Relaxed structures: Hf6VAs2

Films of Hf6VAs2 with (10-10) faces were cut to different thicknesses. Each has the bulk's composition, and bare surfaces. Indices refer to the conventional cell of the ordered crystal (P-62m). The in-plane lattice was held at the bulk's, and all atoms relaxed.

Hf6VAs2 (P-62m), relaxed in PBEsol:
{"group": "P-62m", "cell": {"a": 7.334, "c": 3.616}, "sites": [["As", "2d", "1/3", "2/3", 0.5], ["Hf", "3f", 0, 0.4096, 0], ["Hf", "3g", 0, 0.7486, 0.5], ["V", "1a", 0, 0, 0]]}

The (10-10) surface of Hf6VAs2 (P-62m), 6.4 Å film, relaxed in r2SCAN:
9
Lattice="7.363 0 0 0 3.6817 0 0 0 18.2043" pbc="T T F"
Hf 2.054 0 6.758
As 7.339 1.841 7.102
Hf 4.568 1.841 7.283
V 3.908 0 9.102
Hf 6.686 0 9.102
Hf 1.982 1.841 9.102
Hf 4.568 1.841 10.922
As 7.339 1.841 11.103
Hf 2.054 0 11.446

The (10-10) surface of Hf6VAs2 (P-62m), 6.4 Å film, relaxed in PBEsol:
9
Lattice="7.3339 0 0 0 3.616 0 0 0 18.2043" pbc="T T F"
Hf 2.049 0 6.78
As 7.307 1.808 7.096
Hf 4.558 1.808 7.289
V 3.908 0 9.102
Hf 6.654 0 9.102
Hf 1.946 1.808 9.102
Hf 4.558 1.808 10.915
As 7.307 1.808 11.108
Hf 2.049 0 11.425

The (10-10) surface of Hf6VAs2 (P-62m), 12.7 Å film, relaxed in r2SCAN:
18
Lattice="7.363 0 0 0 3.6817 0 0 0 24.5564" pbc="T T F"
Hf 2.087 0 6.724
As 0.025 1.841 7.089
Hf 4.654 1.841 7.187
V 3.805 0 8.849
Hf 6.654 0 9.126
Hf 1.884 1.841 9.169
Hf 4.552 1.841 10.614
As 7.329 1.841 11.253
Hf 2.145 0 11.704
Hf 5.827 0 12.853
As 3.647 1.841 13.304
Hf 0.87 1.841 13.943
Hf 2.972 0 15.43
Hf 5.565 1.841 15.387
V 0.123 0 15.708
Hf 0.972 1.841 17.369
As 3.707 1.841 17.467
Hf 5.769 0 17.833

The (10-10) surface of Hf6VAs2 (P-62m), 12.7 Å film, relaxed in PBEsol:
18
Lattice="7.3339 0 0 0 3.616 0 0 0 24.5564" pbc="T T F"
Hf 2.072 0 6.77
As 0.012 1.808 7.112
Hf 4.632 1.808 7.222
V 3.787 0 8.879
Hf 6.638 0 9.154
Hf 1.864 1.808 9.182
Hf 4.552 1.808 10.627
As 7.309 1.808 11.261
Hf 2.137 0 11.713
Hf 5.804 0 12.843
As 3.642 1.808 13.295
Hf 0.885 1.808 13.93
Hf 2.971 0 15.402
Hf 5.531 1.808 15.375
V 0.12 0 15.677
Hf 0.965 1.808 17.334
As 3.679 1.808 17.445
Hf 5.739 0 17.787

The (10-10) surface of Hf6VAs2 (P-62m), 19.1 Å film, relaxed in r2SCAN:
27
Lattice="7.363 0 0 0 3.6817 0 0 0 30.9084" pbc="T T F"
Hf 2.108 0 6.714
As 0.042 1.841 7.083
Hf 4.671 1.841 7.185
V 3.827 0 8.845
Hf 6.676 0 9.12
Hf 1.907 1.841 9.151
Hf 4.555 1.841 10.614
As 7.335 1.841 11.22
Hf 2.152 0 11.702
Hf 5.827 0 12.865
As 3.658 1.841 13.305
Hf 0.901 1.841 13.877
Hf 2.98 0 15.454
V 7.306 0 15.454
Hf 5.476 1.841 15.454
Hf 0.901 1.841 17.031
As 3.658 1.841 17.603
Hf 5.827 0 18.044
Hf 2.152 0 19.207
As 7.335 1.841 19.688
Hf 4.555 1.841 20.295
Hf 6.676 0 21.788
Hf 1.907 1.841 21.758
V 3.827 0 22.063
Hf 4.671 1.841 23.723
As 0.042 1.841 23.825
Hf 2.108 0 24.194

The (10-10) surface of Hf6VAs2 (P-62m), 19.1 Å film, relaxed in PBEsol:
27
Lattice="7.3339 0 0 0 3.616 0 0 0 30.9084" pbc="T T F"
Hf 2.085 0 6.771
As 0.024 1.808 7.114
Hf 4.643 1.808 7.231
V 3.803 0 8.887
Hf 6.653 0 9.155
Hf 1.881 1.808 9.174
Hf 4.547 1.808 10.639
As 7.308 1.808 11.238
Hf 2.147 0 11.722
Hf 5.81 0 12.864
As 3.655 1.808 13.316
Hf 0.909 1.808 13.865
Hf 2.976 0 15.454
V 7.307 0 15.454
Hf 5.461 1.808 15.454
Hf 0.909 1.808 17.043
As 3.655 1.808 17.593
Hf 5.81 0 18.044
Hf 2.147 0 19.187
As 7.308 1.808 19.671
Hf 4.547 1.808 20.27
Hf 1.881 1.808 21.734
Hf 6.653 0 21.753
V 3.803 0 22.022
Hf 4.643 1.808 23.677
As 0.024 1.808 23.795
Hf 2.085 0 24.138
